Monoclinic Ti3Co3Pt2Al2 from first principles

The starting structure is that of TiCo (Pm-3m), with 2/5 of the Co replaced by Pt and 2/5 of the Ti replaced by Al in one ordered arrangement.

Method
We optimised the atoms and lattice with plane-wave r2SCAN in VASP, keeping the symmetry. We then ran GAM (VASP) on the result. For comparison we relaxed it with PBEsol (VASP) and the machine-learned potential PET-OMat-S.

Computing times, on virtual CPUs of a shared AMD EPYC server
Method | k-points | One run
r2SCAN (VASP) | 8×8×6 | not given
r2SCAN (GPAW) | 8×8×6 | 25 min on 8 CPUs
PBEsol (VASP) | 8×8×6 | not given
GAM (VASP) | 8×8×6 | not given
PET-OMat-S | n/a | under 1 s on 1 CPU
PBEsol+DMFT (w2dynamics) | 8×6×8 | not given
One run is the wall time to compute the 10-atom cell from scratch, at fixed geometry with those k-points, plus any analysis of its bands, orbitals and charges, which differs between methods. DMFT's k-points and times are for primitive cells, which can have fewer atoms, and one run covers its bands and all the iterations of its loop.

r2SCAN tends to overstate a metal's moments. GAM is a nonseparable gradient functional of the Minnesota family, made for molecules, including those with transition metals. The density of states is a broadened average over interpolated bands, and can be 20% or more from the value at the Fermi level itself. The spins were started parallel, and another order may lie lower.

Structure
The crystal is monoclinic (C2/m). Its primitive cell in POSCAR format:
Ti3Co3Pt2Al2
1.0
6.4459 -2.1147 -0.0344
6.4459 2.1147 -0.0344
-1.4599 0 5.0836
Al Ti Co Pt
2 3 3 2
Direct
0.8003 0.8003 0.7189
0.1997 0.1997 0.2811
0.6086 0.6086 0.9079
0 0 0.5
0.3914 0.3914 0.0921
0.8034 0.8034 0.208
0.1966 0.1966 0.792
0 0 0
0.3953 0.3953 0.6021
0.6047 0.6047 0.3979

Stability
At 0 K, PET-OMat-S finds no imaginary vibration in a supercell of 80 atoms.

Properties
Property | r2SCAN | PBEsol | PET-OMat-S | GAM
Formation energy (eV/atom) | −0.730 | −0.680 | −0.662 | n/a
Spin moment per atom (μB) | 0.44 | 0.22 | n/a | 0.35
Volume per atom (Å³) | 13.84 | 13.38 | 13.93 | n/a
Bulk modulus (GPa) | n/a | n/a | 162 | n/a
Density of states within 0.4 eV of E_F (states/eV per atom) | 0.58 | 0.85 | n/a | 0.86

It has no band gap in r2SCAN. The force field EAM has no result, as it relaxes the crystal to another structure. Dynamical mean-field theory (PBEsol+DMFT in w2dynamics; U = 7.3 eV and J = 0.88 eV on Co d; U = 3.7 eV and J = 0.57 eV on Ti d) describes the paramagnet at 600 K. Such results depend on U and J. The paramagnet is a metal whose quasiparticles are damped, so its mass enhancement is rough. It has a mass enhancement of 2.0 and unscreened d moments of up to 0.9 μB.